Computed properties of Ca2C4N4Se3S (P1)

This crystal was modelled from CaC2N2S2 (C2/c) by replacing 75% of the S by Se in an ordered pattern.

The geometry is from HSE06 (420 eV cutoff). Values from r2SCAN and the machine-learned potential MACE-MPA-0+D3(BJ) follow a separate relaxation.

Computing times, on virtual CPUs of a shared AMD EPYC server
Method | k-points | One run
HSE06 | 3×3×2 | 2.8 min on 1 CPU
r2SCAN | 5×5×3 | 3.1 min on 1 CPU
MACE-MPA-0+D3(BJ) | n/a | under 1 s on 1 CPU
One run is the wall time to compute the 14-atom cell from scratch, at fixed geometry with those k-points, plus any analysis of its bands, orbitals and charges, which differs between methods. Semilocal runs correct the energies, forces and stresses of HSE06 for a coarse k-mesh, and a single run's time leaves them out.

A machine-learned potential finds that this structure, once disturbed, distorts and gains at least 26 meV per atom. The formation energy's elemental references include diamond-cubic C and the S8 molecule. The HSE06 k-mesh is coarse, which can put its gap about 0.05 eV off.

Triclinic, P1 (No. 1), with a = 6.139 Å, b = 6.157 Å, c = 7.908 Å, α = 90.0°, β = 90.6°, γ = 116.5°
C (0.532, 0.755, 0.897), (0.460, 0.237, 0.098), (0.766, 0.539, 0.603), (0.237, 0.462, 0.401)
N (0.734, 0.846, 0.948), (0.257, 0.150, 0.051), (0.856, 0.741, 0.556), (0.148, 0.262, 0.450)
Se (0.365, 0.765, 0.326), (0.633, 0.234, 0.674), (0.767, 0.365, 0.170)
S (0.256, 0.639, 0.824)
Ca (0.908, 0.907, 0.249), (0.080, 0.099, 0.753)

Ca has 4 N at 2.54 to 2.60 Å.

Property | HSE06 | r2SCAN | MACE-MPA-0+D3(BJ)
Band gap (eV) | 4.13 | 3.43 | n/a
Formation energy (eV/atom) | −0.324 | −0.436 | −0.424
Volume per atom (Å³) | 19.10 | 18.57 | 18.86
Bulk modulus (GPa) | n/a | n/a | 29

At 0 K, HSE06 finds no imaginary vibration at the zone centre, though MACE-MPA-0+D3(BJ) finds a vibration that is very soft or unstable.